Relaxed structures: SiSn

Films of SiSn with (001) faces were cut to different thicknesses. Hydrogen caps every broken bond. The in-plane lattice was held at the bulk's, and all atoms relaxed.

The (001) surface of SiSn (I213), 3.6 Å film, hydrogen-capped, relaxed in r2SCAN:
16
Lattice="7.3285 0 0 0 7.3285 0 0 0 17.2477" pbc="T T F"
H 1.784 0.694 6.278
H 5.544 2.97 6.278
H 1.518 4.612 6.774
H 5.811 6.38 6.774
Sn 2.488 1.128 7.784
Sn 4.84 2.536 7.784
Si 0.89 4.74 8.123
Si 6.438 6.253 8.123
Si 6.438 1.075 9.125
Si 0.89 2.589 9.125
Sn 4.84 4.792 9.464
Sn 2.488 6.2 9.464
H 5.811 0.948 10.474
H 1.518 2.716 10.474
H 5.544 4.358 10.97
H 1.784 6.634 10.97

The (001) surface of SiSn (I213), 3.6 Å film, hydrogen-capped, relaxed in PBEsol:
16
Lattice="7.1421 0 0 0 7.1421 0 0 0 17.2477" pbc="T T F"
H 1.657 0.581 6.26
H 5.485 2.99 6.26
H 1.61 4.505 6.782
H 5.533 6.208 6.782
Sn 2.412 1.069 7.731
Sn 4.73 2.502 7.731
Si 0.891 4.618 8.102
Si 6.251 6.095 8.102
Si 6.251 1.047 9.146
Si 0.891 2.524 9.146
Sn 4.73 4.64 9.517
Sn 2.412 6.073 9.517
H 5.533 0.934 10.465
H 1.61 2.637 10.465
H 5.485 4.152 10.987
H 1.657 6.561 10.987

The (001) surface of SiSn (I213), 7.1 Å film, hydrogen-capped, relaxed in r2SCAN:
24
Lattice="7.3285 0 0 0 7.3285 0 0 0 20.8188" pbc="T T F"
H 1.649 1.11 6.208
H 5.68 2.554 6.208
H 1.054 4.283 6.79
H 6.275 6.71 6.79
Sn 2.375 1.296 7.755
Sn 4.953 2.368 7.755
Si 0.816 4.639 8.223
Si 6.513 6.354 8.223
Sn 4.809 4.76 9.191
Sn 2.519 6.233 9.191
Si 6.353 1.064 9.502
Si 0.976 2.6 9.502
Si 4.64 1.064 11.316
Si 2.688 2.6 11.316
Sn 6.183 4.76 11.628
Sn 1.145 6.233 11.628
Si 2.848 4.639 12.596
Si 4.48 6.354 12.596
Sn 1.289 1.296 13.064
Sn 6.039 2.368 13.064
H 2.61 4.283 14.029
H 4.718 6.71 14.029
H 2.015 1.11 14.61
H 5.313 2.554 14.61

The (001) surface of SiSn (I213), 7.1 Å film, hydrogen-capped, relaxed in PBEsol:
24
Lattice="7.1421 0 0 0 7.1421 0 0 0 20.8188" pbc="T T F"
H 1.494 1.095 6.194
H 5.648 2.476 6.194
H 1.141 4.16 6.774
H 6.001 6.553 6.774
Sn 2.265 1.32 7.721
Sn 4.877 2.251 7.721
Si 0.818 4.524 8.203
Si 6.325 6.189 8.203
Sn 4.663 4.566 9.215
Sn 2.479 6.147 9.215
Si 6.218 0.998 9.543
Si 0.924 2.573 9.543
Si 4.495 0.998 11.276
Si 2.647 2.573 11.276
Sn 6.05 4.566 11.604
Sn 1.092 6.147 11.604
Si 2.753 4.524 12.616
Si 4.389 6.189 12.616
Sn 1.306 1.32 13.098
Sn 5.836 2.251 13.098
H 2.43 4.16 14.045
H 4.712 6.553 14.045
H 2.077 1.095 14.625
H 5.065 2.476 14.625

The (001) surface of SiSn (I213), 14.3 Å film, hydrogen-capped, relaxed in r2SCAN:
40
Lattice="7.3285 0 0 0 7.3285 0 0 0 27.9611" pbc="T T F"
H 1.624 1.258 6.125
H 5.705 2.406 6.125
H 0.777 4.175 6.693
H 6.551 6.818 6.693
Sn 2.353 1.353 7.681
Sn 4.976 2.312 7.681
Si 0.74 4.557 8.14
Si 6.588 6.436 8.14
Sn 4.836 4.788 8.956
Sn 2.492 6.204 8.956
Si 6.335 1.058 9.503
Si 0.994 2.606 9.503
Si 4.595 0.99 11.312
Si 2.733 2.674 11.312
Sn 6.054 4.919 11.464
Sn 1.275 6.074 11.464
Sn 1.216 1.18 12.759
Sn 6.112 2.484 12.759
Si 2.717 4.608 13.016
Si 4.611 6.385 13.016
Si 0.947 4.608 14.945
Si 6.381 6.385 14.945
Sn 2.448 1.18 15.202
Sn 4.881 2.484 15.202
Sn 4.939 4.919 16.497
Sn 2.39 6.074 16.497
Si 6.397 0.99 16.65
Si 0.931 2.674 16.65
Si 4.658 1.058 18.458
Si 2.671 2.606 18.458
Sn 6.156 4.788 19.005
Sn 1.172 6.204 19.005
Si 2.924 4.557 19.821
Si 4.405 6.436 19.821
Sn 1.311 1.353 20.28
Sn 6.017 2.312 20.28
H 2.887 4.175 21.268
H 4.441 6.818 21.268
H 2.041 1.258 21.836
H 5.288 2.406 21.836

The (001) surface of SiSn (I213), 14.3 Å film, hydrogen-capped, relaxed in PBEsol:
40
Lattice="7.1421 0 0 0 7.1421 0 0 0 27.9611" pbc="T T F"
H 1.478 1.29 6.182
H 5.664 2.281 6.182
H 0.666 3.991 6.741
H 6.476 6.722 6.741
Sn 2.238 1.394 7.731
Sn 4.904 2.177 7.731
Si 0.665 4.375 8.202
Si 6.477 6.338 8.202
Sn 4.742 4.624 9.02
Sn 2.4 6.089 9.02
Si 6.193 1.009 9.659
Si 0.949 2.563 9.659
Si 4.329 0.825 11.239
Si 2.813 2.746 11.239
Sn 5.836 4.873 11.57
Sn 1.306 5.84 11.57
Sn 1.253 1.213 12.716
Sn 5.889 2.358 12.716
Si 2.772 4.373 13.16
Si 4.37 6.341 13.16
Si 0.799 4.373 14.801
Si 6.343 6.341 14.801
Sn 2.318 1.213 15.245
Sn 4.824 2.358 15.245
Sn 4.877 4.873 16.391
Sn 2.265 5.84 16.391
Si 6.384 0.825 16.722
Si 0.758 2.746 16.722
Si 4.52 1.009 18.302
Si 2.622 2.563 18.302
Sn 5.971 4.624 18.941
Sn 1.171 6.089 18.941
Si 2.906 4.375 19.759
Si 4.236 6.338 19.759
Sn 1.333 1.394 20.23
Sn 5.81 2.177 20.23
H 2.905 3.991 21.22
H 4.237 6.722 21.22
H 2.093 1.29 21.779
H 5.05 2.281 21.779
